LuMnC2 (Pnma)

The starting structure is that of LuOsB2 (Pnma), with Os replaced by Mn, and B replaced by C.

Method
VASP relaxed the atoms and the lattice in PBE, with PBE PAW potentials (C, Mn_pv, Lu_3), a 520 eV cutoff, Gaussian smearing of 0.1 eV and 5×6×5 k-points along the computed cell's own vectors. The spins are collinear and spin–orbit coupling is left out, so no moment has an orbital part. An atom's moment is the part within a sphere round it, so the atoms' moments needn't add up to the cell's.

Computing times, on virtual CPUs of a shared Intel Xeon server
Method | k-points | Work | Runs | Total CPU time
PBE (VASP) | 5×6×5 | 1 cell of 16 atoms, relaxed | 9 | 6.3 h
A total includes any relaxation, mostly from another method's geometry, and further runs for band edges, spin states, other properties or references, whose cells and meshes can differ.

The PBE formation energy is against the pure elements, each relaxed by the same method, and has no fitted corrections. In a test on known compounds, such values lay typically 0.05 eV per atom from measured enthalpies, and over 0.18 in one case of ten. It doesn't show whether the crystal is stable against other compounds.

Results
Net spin moment of the 16-atom cell: PBE gives 0.00 μB
Formation energy: PBE gives −0.082 eV/atom
Volume: PBE gives 10.34 Å³ per atom

In PBE the state given has no atom with a moment of 0.1 μB or more, and no gap or one of under 0.1 eV. Its spins started with sizes of 4 μB on Mn. The crystal was first relaxed from a start with parallel spins, and two other patterns of signs were then tried at that geometry. Both ended with much the same moments as the first. An order that wasn't tried may lie lower. The relaxation kept the symmetry of the atoms and their starting spins. Any distortions of under 0.02 Å were then averaged out.

Structure
The crystal is orthorhombic, Pnma (No. 62), with a = 5.744 Å, b = 4.809 Å, c = 5.991 Å. These and the sites are of the conventional cell, and the computed one has 16 atoms.

Element | Site | Position | Spin moment in PBE (μB)
C | 8d | 0.3113, 0.0975, 0.4307 | 0.00
Mn | 4c | 0.1456, 1/4, 0.1523 | 0.00
Lu | 4c | 0.0014, 1/4, 0.6805 | 0.00